Relaxed structures: HfZr2TiN4

In HfZr2TiN4, one Zr atom in 8 (site 2 of 2) was replaced by Mo, W or Pb. All runs used one cell of 32 atoms, in which the atoms and the lattice relaxed.

HfZr2TiN4 (P2/m), relaxed in r2SCAN:
{"group": "P2/m", "cell": {"a": 5.49, "b": 3.18, "c": 5.513, "beta": 109.46}, "sites": [["Hf", "1b", 0, 0.5, 0], ["N", "2m", 0.2496, 0, 0.2388], ["N", "2n", 0.2579, 0.5, 0.7636], ["Ti", "1d", 0.5, 0, 0], ["Zr", "1c", 0, 0, 0.5], ["Zr", "1h", 0.5, 0.5, 0.5]]}

Mo substituting for Zr (site 2 of 2) in HfZr2TiN4 (P2/m), 1 in 8, relaxed in r2SCAN:
{"group": "C2/m", "cell": {"a": 12.646, "b": 6.34, "c": 8.959, "beta": 90.82}, "sites": [["Hf", "2c", 0, 0, 0.5], ["Hf", "2d", 0, 0.5, 0.5], ["Hf", "4i", 0.2432, 0, 0.9979], ["Mo", "2a", 0, 0, 0], ["N", "4i", 0.0059, 0.5, 0.7478], ["N", "4i", 0.0088, 0, 0.7467], ["N", "4i", 0.2449, 0.5, 0.7543], ["N", "4i", 0.2475, 0, 0.7531], ["N", "8j", 0.1221, 0.2507, 0.5039], ["N", "8j", 0.1286, 0.255, 0.9925], ["Ti", "8j", 0.1259, 0.2503, 0.7515], ["Zr", "2b", 0, 0.5, 0], ["Zr", "4i", 0.2485, 0, 0.5006], ["Zr", "8j", 0.1225, 0.2458, 0.2458]]}

Mo substituting for Zr (site 2 of 2) in HfZr2TiN4 (P2/m), 1 in 8, relaxed in PBEsol:
{"group": "C2/m", "cell": {"a": 12.559, "b": 6.292, "c": 8.895, "beta": 90.68}, "sites": [["Hf", "2c", 0, 0, 0.5], ["Hf", "2d", 0, 0.5, 0.5], ["Hf", "4i", 0.245, 0, 0.9987], ["Mo", "2a", 0, 0, 0], ["N", "4i", 0.0064, 0.5, 0.7483], ["N", "4i", 0.0081, 0, 0.7488], ["N", "4i", 0.2446, 0.5, 0.7537], ["N", "4i", 0.2465, 0, 0.7525], ["N", "8j", 0.1226, 0.2502, 0.5046], ["N", "8j", 0.1273, 0.252, 0.9925], ["Ti", "8j", 0.1257, 0.2496, 0.7513], ["Zr", "2b", 0, 0.5, 0], ["Zr", "4i", 0.249, 0, 0.5], ["Zr", "8j", 0.123, 0.247, 0.2467]]}

W substituting for Zr (site 2 of 2) in HfZr2TiN4 (P2/m), 1 in 8, relaxed in r2SCAN:
{"group": "C2/m", "cell": {"a": 12.646, "b": 6.334, "c": 8.954, "beta": 90.8}, "sites": [["Hf", "2c", 0, 0, 0.5], ["Hf", "2d", 0, 0.5, 0.5], ["Hf", "4i", 0.2447, 0, 0.9983], ["N", "4i", 0.0059, 0.5, 0.7477], ["N", "4i", 0.009, 0, 0.7488], ["N", "4i", 0.2447, 0.5, 0.7542], ["N", "4i", 0.2472, 0, 0.7529], ["N", "8j", 0.1221, 0.2506, 0.5042], ["N", "8j", 0.1276, 0.2516, 0.9921], ["Ti", "8j", 0.126, 0.2506, 0.751], ["W", "2a", 0, 0, 0], ["Zr", "2b", 0, 0.5, 0], ["Zr", "4i", 0.2488, 0, 0.5003], ["Zr", "8j", 0.1228, 0.246, 0.2463]]}

W substituting for Zr (site 2 of 2) in HfZr2TiN4 (P2/m), 1 in 8, relaxed in PBEsol:
{"group": "C2/m", "cell": {"a": 12.561, "b": 6.288, "c": 8.891, "beta": 90.62}, "sites": [["Hf", "2c", 0, 0, 0.5], ["Hf", "2d", 0, 0.5, 0.5], ["Hf", "4i", 0.2469, 0, 0.999], ["N", "4i", 0.0064, 0.5, 0.7482], ["N", "4i", 0.0081, 0, 0.7507], ["N", "4i", 0.2445, 0.5, 0.7534], ["N", "4i", 0.2461, 0, 0.7523], ["N", "8j", 0.1226, 0.2502, 0.5049], ["N", "8j", 0.1264, 0.2486, 0.9923], ["Ti", "8j", 0.1257, 0.2499, 0.7508], ["W", "2a", 0, 0, 0], ["Zr", "2b", 0, 0.5, 0], ["Zr", "4i", 0.2493, 0, 0.4998], ["Zr", "8j", 0.1234, 0.2474, 0.2472]]}

Pb substituting for Zr (site 2 of 2) in HfZr2TiN4 (P2/m), 1 in 8, relaxed in r2SCAN:
{"group": "C2/m", "cell": {"a": 12.807, "b": 6.45, "c": 9.059, "beta": 90.46}, "sites": [["Hf", "2c", 0, 0, 0.5], ["Hf", "2d", 0, 0.5, 0.5], ["Hf", "4i", 0.2433, 0, 0.9977], ["N", "4i", 0.0032, 0, 0.7338], ["N", "4i", 0.0041, 0.5, 0.7466], ["N", "4i", 0.2436, 0, 0.7529], ["N", "4i", 0.248, 0.5, 0.7531], ["N", "8j", 0.1218, 0.2504, 0.5048], ["N", "8j", 0.1343, 0.2716, 0.9946], ["Pb", "2a", 0, 0, 0], ["Ti", "8j", 0.1292, 0.2664, 0.7458], ["Zr", "2b", 0, 0.5, 0], ["Zr", "4i", 0.2492, 0, 0.5003], ["Zr", "8j", 0.1267, 0.2504, 0.2526]]}

Pb substituting for Zr (site 2 of 2) in HfZr2TiN4 (P2/m), 1 in 8, relaxed in PBEsol:
{"group": "C2/m", "cell": {"a": 12.707, "b": 6.403, "c": 8.993, "beta": 90.56}, "sites": [["Hf", "2c", 0, 0, 0.5], ["Hf", "2d", 0, 0.5, 0.5], ["Hf", "4i", 0.2431, 0, 0.9978], ["N", "4i", 0.0048, 0.5, 0.7469], ["N", "4i", 0.0056, 0, 0.7353], ["N", "4i", 0.2435, 0, 0.7522], ["N", "4i", 0.2476, 0.5, 0.7524], ["N", "8j", 0.1224, 0.2502, 0.5047], ["N", "8j", 0.1337, 0.2707, 0.9934], ["Pb", "2a", 0, 0, 0], ["Ti", "8j", 0.1286, 0.2636, 0.7461], ["Zr", "2b", 0, 0.5, 0], ["Zr", "4i", 0.2496, 0, 0.5006], ["Zr", "8j", 0.1263, 0.2515, 0.2521]]}
